Relaxed structures: Cd2SSe

The amount of Sb in Cd2SSe was varied, by putting it in place of one Se atom in cells of 28 and 16 atoms. In each cell the atoms and the lattice relaxed.

Sb substituting for Se in Cd2SSe (R3m), 14.3% Sb, spin-polarized, relaxed in PBEsol (GPAW):
{"group": "R3", "cell": {"a": 11.107, "c": 20.901}, "sites": [["Cd", "3a", 0, 0, 0.0087], ["Cd", "3a", 0, 0, 0.4946], ["Cd", "9b", 0.0473, 0.2412, 0.1649], ["Cd", "9b", 0.049, 0.2393, 0.6703], ["Cd", "9b", 0.1387, 0.7147, 0.4914], ["Cd", "9b", 0.1462, 0.7191, 0.0022], ["S", "3a", 0, 0, 0.3741], ["S", "9b", 0.0471, 0.2406, 0.0446], ["S", "9b", 0.1407, 0.7158, 0.3714], ["Sb", "3a", 0, 0, 0.8791], ["Se", "9b", 0.0503, 0.2372, 0.5436], ["Se", "9b", 0.1429, 0.7137, 0.876]]}

Sb substituting for Se in Cd2SSe (R3m), 25% Sb, relaxed in PBEsol (GPAW):
{"group": "R3m", "cell": {"a": 8.38, "c": 21.179}, "sites": [["Cd", "3a", 0, 0, 0.0061], ["Cd", "3a", 0, 0, 0.496], ["Cd", "9b", 0.0007, 0.5004, 0.003], ["Cd", "9b", 0.1697, 0.3393, 0.8261], ["S", "3a", 0, 0, 0.3759], ["S", "9b", 0.0016, 0.5008, 0.3748], ["Sb", "3a", 0, 0, 0.8795], ["Se", "9b", 0.0007, 0.5003, 0.877]]}
